Relaxed structures: MgGeO3

The outermost plane of O on both faces of a (100) film of MgGeO3 was replaced by Se or Te. The film has 20 atoms in its cell. They relaxed, at the in-plane lattice that an earlier step gave it.

A (100) film of MgGeO3, about 11 Å thick (on the ordered crystal's own axes), relaxed in PBEsol (VASP):
20
Lattice="2.9492 0 0 0 6.4624 0 0 0 22.6192" pbc="T T F"
O 1.475 4.647 6.578
O 1.475 2.166 6.656
Ge 0 3.423 6.994
Mg 1.475 0.162 7.338
O 0 0.088 8.529
O 0 3.497 8.736
Mg 1.475 3.517 9.926
Ge 0 0.203 10.278
O 1.475 1.493 10.395
O 1.475 5.421 10.728
O 0 3.123 11.891
O 0 0.589 12.224
Ge 1.475 1.879 12.341
Mg 0 5.027 12.693
O 1.475 5.047 13.883
O 1.475 1.993 14.09
Mg 0 1.92 15.281
Ge 1.475 5.121 15.626
O 0 3.897 16.041
O 0 6.378 15.963

A (100) film of MgGeO3, about 11 Å thick (on the ordered crystal's own axes), with Se for the outermost O, relaxed in PBEsol (VASP):
20
Lattice="2.9492 0 0 0 6.4624 0 0 0 22.5122" pbc="T T F"
Se 1.475 5.184 5.402
Se 1.475 1.772 5.502
Ge 0 3.496 6.522
Mg 1.475 0.201 7.41
O 0 3.496 8.348
O 0 0.08 8.561
Mg 1.475 3.531 9.594
Ge 0 0.133 10.305
O 1.475 1.54 10.343
O 1.475 5.374 10.621
O 0 3.17 11.891
O 0 0.541 12.17
Ge 1.475 1.949 12.207
Mg 0 5.013 12.918
O 1.475 2.001 13.952
O 1.475 5.049 14.164
Mg 0 1.881 15.102
Ge 1.475 5.048 15.99
Se 0 0.31 17.011
Se 0 3.36 17.11

A (100) film of MgGeO3, about 11 Å thick (on the ordered crystal's own axes), with Te for the outermost O, relaxed in PBEsol (VASP):
20
Lattice="2.9492 0 0 0 6.4624 0 0 0 22.5122" pbc="T T F"
Te 1.475 1.016 4.277
Te 1.475 4.433 5.306
Ge 0 2.657 7.116
Mg 1.475 0.067 7.23
O 0 0.025 8.478
O 0 3.543 8.674
Mg 1.475 3.537 9.879
Ge 0 0.189 10.231
O 1.475 1.483 10.327
O 1.475 5.419 10.701
O 0 3.125 11.811
O 0 0.599 12.185
Ge 1.475 1.892 12.281
Mg 0 5.007 12.633
O 1.475 5.001 13.838
O 1.475 2.057 14.034
Mg 0 2.015 15.282
Ge 1.475 5.887 15.396
Te 0 4.111 17.206
Te 0 1.065 18.236
